Relaxed structures: BaCF

Shear strain was applied to BaCF between [100] and [010]. The strain is the decrease of the right angle between them, in hundredths of a radian. Indices refer to the conventional cell of the ordered crystal (C2/m). Only the atoms relaxed in the strained cells.

BaCF (C2/m), relaxed in PBEsol (GPAW):
{"group": "C2/m", "cell": {"a": 7.648, "b": 4.349, "c": 7.615, "beta": 94.8}, "sites": [["Ba", "4i", 0.1487, 0, 0.2663], ["C", "4i", 0.0388, 0.5, 0.9301], ["F", "4i", 0.1763, 0, 0.6144]]}

BaCF (C2/m), relaxed in N12 (VASP):
{"group": "C2/m", "cell": {"a": 7.618, "b": 4.35, "c": 7.623, "beta": 94.34}, "sites": [["Ba", "4i", 0.1508, 0, 0.2671], ["C", "4i", 0.0357, 0.5, 0.9294], ["F", "4i", 0.1758, 0, 0.6136]]}

BaCF (C2/m), +1.5% shear strain between [100] and [010], relaxed in HSE06 (VASP):
{"group": "P-1", "cell": {"a": 4.384, "b": 4.409, "c": 7.655, "alpha": 94.05, "beta": 90.07, "gamma": 118.95}, "sites": [["Ba", "2i", 0.1481, 0.2995, 0.2659], ["C", "2i", 0.4588, 0.9222, 0.0686], ["F", "2i", 0.1793, 0.3515, 0.614]]}

BaCF (C2/m), +3% shear strain between [100] and [010], relaxed in HSE06 (VASP):
{"group": "P-1", "cell": {"a": 4.38, "b": 4.385, "c": 7.655, "alpha": 90.14, "beta": 94.04, "gamma": 118.3}, "sites": [["Ba", "2i", 0.2998, 0.147, 0.2659], ["C", "2i", 0.0777, 0.5429, 0.9315], ["F", "2i", 0.3511, 0.1825, 0.6139]]}

BaCF (C2/m), +3% shear strain between [100] and [010], relaxed in PBEsol (GPAW):
{"group": "P-1", "cell": {"a": 4.342, "b": 4.35, "c": 7.617, "alpha": 90.14, "beta": 94.13, "gamma": 118.33}, "sites": [["Ba", "2i", 0.2975, 0.1458, 0.2663], ["C", "2i", 0.078, 0.5423, 0.9303], ["F", "2i", 0.3523, 0.1839, 0.6143]]}

BaCF (C2/m), +3% shear strain between [100] and [010], relaxed in r2SCAN (VASP):
{"group": "P-1", "cell": {"a": 4.376, "b": 4.378, "c": 7.652, "alpha": 90.14, "beta": 94.16, "gamma": 118.28}, "sites": [["Ba", "2i", 0.297, 0.1454, 0.2663], ["C", "2i", 0.0816, 0.5447, 0.9324], ["F", "2i", 0.3521, 0.1837, 0.614]]}

BaCF (C2/m), +3% shear strain between [100] and [010], relaxed in N12 (VASP):
{"group": "P-1", "cell": {"a": 4.33, "b": 4.35, "c": 7.622, "alpha": 90.13, "beta": 93.76, "gamma": 118.42}, "sites": [["Ba", "2i", 0.3018, 0.1479, 0.2671], ["C", "2i", 0.0718, 0.54, 0.9296], ["F", "2i", 0.3513, 0.1826, 0.6135]]}

BaCF (C2/m), +4.5% shear strain between [100] and [010], relaxed in HSE06 (VASP):
{"group": "P-1", "cell": {"a": 4.352, "b": 4.385, "c": 7.655, "alpha": 90.21, "beta": 94.04, "gamma": 117.64}, "sites": [["Ba", "2i", 0.2996, 0.145, 0.2658], ["C", "2i", 0.0793, 0.5464, 0.9321], ["F", "2i", 0.351, 0.1859, 0.6139]]}

BaCF (C2/m), +4.5% shear strain between [100] and [010], relaxed in PBEsol (GPAW):
{"group": "P-1", "cell": {"a": 4.314, "b": 4.35, "c": 7.617, "alpha": 90.21, "beta": 94.12, "gamma": 117.67}, "sites": [["Ba", "2i", 0.2974, 0.1442, 0.2662], ["C", "2i", 0.0792, 0.5449, 0.9307], ["F", "2i", 0.352, 0.1876, 0.6142]]}

BaCF (C2/m), +4.5% shear strain between [100] and [010], relaxed in r2SCAN (VASP):
{"group": "P-1", "cell": {"a": 4.347, "b": 4.379, "c": 7.652, "alpha": 90.21, "beta": 94.15, "gamma": 117.63}, "sites": [["Ba", "2i", 0.297, 0.1438, 0.2662], ["C", "2i", 0.0825, 0.5475, 0.9329], ["F", "2i", 0.3516, 0.1872, 0.6139]]}

BaCF (C2/m), +4.5% shear strain between [100] and [010], relaxed in N12 (VASP):
{"group": "P-1", "cell": {"a": 4.302, "b": 4.351, "c": 7.622, "alpha": 90.2, "beta": 93.75, "gamma": 117.77}, "sites": [["Ba", "2i", 0.3019, 0.1463, 0.2671], ["C", "2i", 0.0725, 0.5429, 0.9299], ["F", "2i", 0.3509, 0.186, 0.6134]]}
